Relaxed structures: Al3B5As8

The amount of Si in Al3B5As8 was varied, by putting it in place of one B atom (site 1 of 5) in cells of 32 and 16 atoms. In each cell the atoms and the lattice relaxed.

Al3B5As8 (Cm), relaxed in r2SCAN (VASP):
{"group": "Cm", "cell": {"a": 12.714, "b": 3.581, "c": 12.222, "beta": 91.45}, "sites": [["Al", "2a", 0.0355, 0, 0.0169], ["Al", "2a", 0.3238, 0, 0.2564], ["Al", "2a", 0.4372, 0, 0.7252], ["As", "2a", 0.1019, 0.5, 0.1316], ["As", "2a", 0.1414, 0, 0.8438], ["As", "2a", 0.1671, 0, 0.3584], ["As", "2a", 0.1685, 0.5, 0.5994], ["As", "2a", 0.297, 0.5, 0.1293], ["As", "2a", 0.3334, 0, 0.8945], ["As", "2a", 0.3709, 0.5, 0.6131], ["As", "2a", 0.4604, 0, 0.3899], ["B", "2a", 0.0942, 0.5, 0.3011], ["B", "2a", 0.1079, 0.5, 0.7549], ["B", "2a", 0.1154, 0, 0.5192], ["B", "2a", 0.3678, 0.5, 0.9815], ["B", "2a", 0.4777, 0.5, 0.4849]]}

Al3B5As8 (Cm), relaxed in LDA (GPAW):
{"group": "Cm", "cell": {"a": 12.638, "b": 3.511, "c": 12.137, "beta": 91.14}, "sites": [["Al", "2a", 0.0321, 0, 0.0153], ["Al", "2a", 0.3259, 0, 0.2569], ["Al", "2a", 0.44, 0, 0.7261], ["As", "2a", 0.1011, 0.5, 0.1333], ["As", "2a", 0.1406, 0, 0.8437], ["As", "2a", 0.1676, 0.5, 0.5994], ["As", "2a", 0.1678, 0, 0.359], ["As", "2a", 0.2959, 0.5, 0.1275], ["As", "2a", 0.3333, 0, 0.8934], ["As", "2a", 0.3704, 0.5, 0.6119], ["As", "2a", 0.4616, 0, 0.3912], ["B", "2a", 0.095, 0.5, 0.3016], ["B", "2a", 0.1091, 0.5, 0.7551], ["B", "2a", 0.1152, 0, 0.5197], ["B", "2a", 0.366, 0.5, 0.98], ["B", "2a", 0.4784, 0.5, 0.486]]}

Si substituting for B (site 1 of 5) in Al3B5As8 (Cm), 10% Si, relaxed in r2SCAN (VASP):
32
Lattice="-6.3444 1.8087 -0.9613 -0.002 7.2275 0.0001 1.5429 -3.6142 -12.2161" pbc="T T T"
Al 1.079 3.548 -12.159
Al 1.113 0.06 -12.126
As -2.561 -1.807 -11.223
As -2.399 1.819 -11.218
As -0.016 -1.811 -11.11
As 0.099 1.809 -10.777
Al -2.977 0.031 -9.748
Al -2.999 3.592 -9.737
Si -0.067 -1.816 -8.802
B -0.085 1.81 -8.705
As -4.894 3.614 -8.311
As -4.76 0.003 -8.169
As -1.188 0.135 -8.125
As -1.21 3.472 -8.115
B -5.273 5.388 -7.152
B -5.277 1.842 -7.148
B -0.71 0.009 -6.07
B -0.708 3.6 -6.07
As -4.127 1.824 -5.383
As -4.126 5.411 -5.393
As -1.5 1.808 -5.169
As -1.51 5.414 -5.224
Al -5.139 3.62 -4.151
Al -5.144 7.228 -4.184
B -0.969 1.807 -3.178
B -0.98 5.415 -3.236
As -1.539 -0.025 -2.213
As -1.531 3.632 -2.195
As -4.074 3.623 -1.913
As -4.079 7.23 -1.932
B -4.671 1.808 -0.968
B -4.63 5.429 -0.933

Si substituting for B (site 1 of 5) in Al3B5As8 (Cm), 10% Si, relaxed in LDA (GPAW):
32
Lattice="-6.2707 1.7862 -0.9416 -0.0037 7.1314 -0.0006 1.5486 -3.5653 -12.1138" pbc="T T T"
Al 1.104 3.508 -12.07
Al 1.165 0.058 -12.018
As -2.553 -1.784 -11.127
As -2.283 1.796 -11.133
As -0.036 -1.781 -11.043
As 0.186 1.79 -10.648
Al -2.952 0.053 -9.667
Al -2.977 3.521 -9.658
Si -0.049 -1.794 -8.738
B -0.068 1.787 -8.615
As -4.833 3.566 -8.199
As -4.695 0.009 -8.059
As -1.171 0.139 -8.049
As -1.195 3.418 -8.039
B -5.213 1.817 -7.065
B -5.206 5.322 -7.073
B -0.7 0.008 -6.014
B -0.694 3.555 -6.018
As -4.061 1.8 -5.327
As -4.065 5.341 -5.339
As -1.489 5.342 -5.187
As -1.476 1.786 -5.128
Al -5.092 3.573 -4.103
Al -5.103 7.134 -4.138
B -0.973 1.785 -3.15
B -0.989 5.343 -3.216
As -1.522 -0.025 -2.204
As -1.5 3.587 -2.174
As -4.009 3.575 -1.895
As -4.031 7.134 -1.913
B -4.597 1.79 -0.967
B -4.532 5.353 -0.92

Si substituting for B (site 1 of 5) in Al3B5As8 (Cm), 20% Si, relaxed in r2SCAN (VASP):
16
Lattice="0 -3.6404 0 -6.3969 1.8202 -0.9484 1.5957 0 -12.3212" pbc="T T T"
Al 1.193 0 -12.305
As -2.557 -1.82 -11.309
As 0.089 -1.82 -11.17
Al -3.057 0 -9.857
Si 0.024 -1.82 -8.876
As -4.772 0 -8.17
As -1.254 0 -8.162
B -5.311 -1.82 -7.12
B -0.69 0 -6.098
As -4.158 -1.82 -5.359
As -1.492 -1.82 -5.222
Al -5.177 0 -4.149
B -0.959 -1.82 -3.237
As -1.526 0 -2.239
As -4.085 0 -1.914
B -4.678 -1.82 -0.968

Si substituting for B (site 1 of 5) in Al3B5As8 (Cm), 20% Si, relaxed in LDA (GPAW):
16
Lattice="0 -3.5961 0 -6.3153 1.798 -0.9303 1.5951 0 -12.2192" pbc="T T T"
Al 1.216 0 -12.229
As -2.488 -1.798 -11.208
As 0.089 -1.798 -11.098
Al -3.023 0 -9.76
Si 0.07 -1.798 -8.805
As -1.221 0 -8.091
As -4.688 0 -8.041
B -5.242 -1.798 -7.033
B -0.681 0 -6.053
As -4.09 -1.798 -5.295
As -1.473 -1.798 -5.195
Al -5.132 0 -4.095
B -0.968 -1.798 -3.224
As -1.505 0 -2.239
As -4.032 0 -1.884
B -4.594 -1.798 -0.947
